In5SbSe2Te7 (P3m1)

This crystal was modelled from Bi5SbSe2Te7 (P3m1; itself made from Bi2Te3 by substitution) by replacing Bi by In.

How was it computed?
The geometry is from r2SCAN+D3(BJ) (our DFT code, 500 eV cutoff) under symmetry constraints. Single-point runs followed with LDA (GPAW). Values from rVV10 (our DFT code) follow a separate relaxation.

Computing times, on virtual CPUs of a shared Intel Xeon (Granite Rapids) server
Method | k-points | One run
r2SCAN+D3(BJ) (our DFT code) | 9×9×1 | 2.7 min on 2 CPUs
r2SCAN+D3(BJ) (VASP) | 9×9×1 | not given
rVV10 (our DFT code) | 9×9×1 | 3.8 min on 1 CPU
LDA (GPAW) | 9×9×1 | not given
r2SCAN+rVV10 (our DFT code) | 9×9×1 | 82 s on 2 CPUs
One run is the wall time to compute the 15-atom cell from scratch, at fixed geometry with those k-points, plus any analysis of its bands, orbitals and charges, which differs between methods.

The density of states is a broadened average over interpolated bands, and can be 20% or more from the value at the Fermi level itself.

Where are the atoms?
The crystal is trigonal (P3m1). Its primitive cell in extended XYZ format, in Å:
15
Lattice="-2.0921 3.6237 0 -2.0921 -3.6237 0 0 0 29.8617" pbc="T T T"
Se 0 0 0.165
Se -2.092 1.208 3.179
Sb -2.092 -1.208 7.782
Te 0 0 23.537
Te 0 0 6.059
Te -2.092 1.208 9.811
Te -2.092 1.208 16.521
Te -2.092 -1.208 13.298
Te -2.092 -1.208 20.028
Te -2.092 -1.208 26.699
In 0 0 18.044
In 0 0 11.785
In -2.092 1.208 28.195
In -2.092 1.208 22.013
In -2.092 -1.208 1.917

What does the calculation predict?
Method | Formation energy (eV/atom) | Volume per atom (Å³) | Density of states within 0.4 eV of E_F (states/eV per atom)
r2SCAN+D3(BJ) | −0.382 | 30.19 | 0.26
rVV10 | −0.248 | 31.22 | 0.40
LDA | n/a | n/a | 0.35

It has no band gap in r2SCAN+D3(BJ), and the states at the Fermi level are mainly Te p.